Monoclinic InAl6 from first principles

InAl6 was derived from GaAl6 (C2/m; itself made from Al by substitution) by replacing Ga by In.

Structure relaxed by PBEsol in the program VASP. Relaxed separately: the machine-learned potential PET-OMat-S.

Computing times, on virtual CPUs of a shared server
Method | k-points | One run
PBEsol (VASP) | 13×13×4 | 88 s on 8 CPUs
PET-OMat-S | n/a | under 1 s on 1 CPU
One run is the wall time to compute the 7-atom cell from scratch, at fixed geometry with those k-points, plus any analysis of its bands, orbitals and charges, which differs between methods.

The density of states is a broadened average over interpolated bands, and can be 20% or more from the value at the Fermi level itself. A review of the runs doubts the density of states, as the k-mesh, or the interpolation on it, may be too coarse.

The crystal is monoclinic (C2/m). Its primitive cell in extended XYZ format, in Å:
7
Lattice="4.7355 -1.4618 0.0366 4.7355 1.4618 0.0366 -0.7938 0 8.9101" pbc="T T T"
Al 8.244 0 6.272
Al 0.433 0 2.711
Al 5.649 0 5.122
Al 1.401 0 7.492
Al 7.276 0 1.492
Al 3.028 0 3.861
In 4.735 0 0.037

Property | Method and value
Formation energy (eV/atom) | PBEsol gives 0.070, PET-OMat-S gives 0.081
Volume per atom (Å³) | PBEsol gives 17.64, PET-OMat-S gives 18.24
Bulk modulus (GPa) | PET-OMat-S gives 57
Density of states at E_F (states/eV per atom) | PBEsol gives 0.40

It has no band gap in PBEsol, and the states at the Fermi level are mainly Al p and Al s.

At 0 K, PET-OMat-S finds no imaginary vibration in a supercell of 28 atoms. In PBEsol it is unstable against its elements.